Crystal record: PdIrCo4Pt2 (P2/m)

This crystal was modelled from IrCo2Pt (C2/m; itself made from IrCo by substitution) by making a 1 + 1 superlattice of Ir and Pd (010) planes ({11-20} on the underlying hexagonal axes).

PBEsol: plane-wave DFT (VASP), gave the structure
SevenNet-0: machine-learned potential, relaxed for itself

Computing times, on virtual CPUs of a shared server
Method | k-points | One run
PBEsol (VASP) | 13×8×4 | 3.7 min on 6 CPUs
SevenNet-0 | n/a | under 1 s on 1 CPU
One run is the wall time to compute the 8-atom cell from scratch, at fixed geometry with those k-points, plus any analysis of its bands, orbitals and charges, which differs between methods.

The density of states is a broadened average over interpolated bands, and can be 20% or more from the value at the Fermi level itself. The spins were started parallel, and another order may lie lower.

The crystal is monoclinic (P2/m). Its primitive cell in fractional coordinates:
a, b, c = 2.647, 4.603, 8.574 Å; α, β, γ = 100.32°, 90°, 90°
Co 0 0.244 0.2487
Co 0.5 0.2443 0.7504
Co 0 0.756 0.7513
Co 0.5 0.7557 0.2496
Pd 0 0 0.5
Ir 0.5 0 0
Pt 0 0.5 0
Pt 0.5 0.5 0.5

Formation energy (eV/atom): PBEsol gives 0.039, SevenNet-0 gives 0.013
Spin moment per atom (μB): PBEsol gives 1.06
Volume per atom (Å³): PBEsol gives 12.85, SevenNet-0 gives 13.44
Bulk modulus (GPa): SevenNet-0 gives 207
Density of states within 0.4 eV of E_F (states/eV per atom): PBEsol gives 1.20

It has no band gap in PBEsol, and the states at the Fermi level are mainly Co d.

At 0 K, SevenNet-0 finds no imaginary vibration in a supercell of 64 atoms. In PBEsol it is unstable against its elements.